Computed properties of Ti5NbNi6 (Immm)

Ti5NbNi6 was built from Ti5NbCo6 (Immm) by replacing Co by Ni.

Structure relaxed by r2SCAN in a DFT program. Relaxed separately: the hybrid HSE06, PBEsol and the machine-learned potential SevenNet-l3i5.

Computing times, on virtual CPUs of a shared AMD EPYC server
Method | k-points | One run
r2SCAN | 7×7×7 | 91 s on 1 CPU
PBEsol | 7×7×7 | 72 s on 1 CPU
r2SCAN+rVV10 | 7×7×7 | 62 s on 1 CPU
HSE06 | 7×7×7 | 61 s on 12 CPUs
SevenNet-l3i5 | n/a | under 1 s on 1 CPU
One run is the wall time to compute the 12-atom cell from scratch, at fixed geometry with those k-points, plus any analysis of its bands, orbitals and charges, which differs between methods.

The properties listed below are for a state with no moment on Ni. HSE06 tends to make a metal's bands too wide and its moments too large, so a GGA is often nearer to measurement. The density of states is a broadened average over interpolated bands, and can be 20% or more from the value at the Fermi level itself.

The crystal is orthorhombic (Immm). Its primitive cell in extended XYZ format, in Å:
12
Lattice="-4.159 0 0 0 6.477 0 2.0795 -3.2385 -5.9625" pbc="T T T"
Ti 0 0 0
Ti -2.079 3.238 -1.687
Ti 0 0 -4.275
Ti 0 3.238 -3.738
Ti -2.079 0 -2.225
Ni -2.079 5.177 0
Ni -2.079 1.3 0
Ni -2.079 -1.855 -3.93
Ni 0 5.094 -2.033
Ni -2.079 1.855 -3.93
Ni 0 1.383 -2.033
Nb 0 3.238 0

Property | r2SCAN | HSE06 | PBEsol | SevenNet-l3i5
Formation energy (eV/atom) | −0.353 | −0.305 | −0.379 | −0.364
Volume per atom (Å³) | 13.38 | 13.34 | 13.15 | 13.77
Bulk modulus (GPa) | 176 | n/a | 180 | n/a
Density of states within 0.4 eV of E_F (states/eV per atom) | 0.91 | 0.63 | 0.98 | n/a
Shear modulus (GPa) | 41 | n/a | 45 | n/a
Debye temperature from elasticity (K) | 341 | n/a | 358 | n/a
Highest phonon at Γ (cm⁻¹) | n/a | n/a | 306 | 270

It has no band gap in r2SCAN, and the states at the Fermi level are mainly Ti d and Ni d. It has none in HSE06 either.

At 0 K, PBEsol finds no imaginary vibration at the zone centre, though SevenNet-l3i5 finds it unstable, with imaginary vibration at the zone centre (down to 71i cm⁻¹).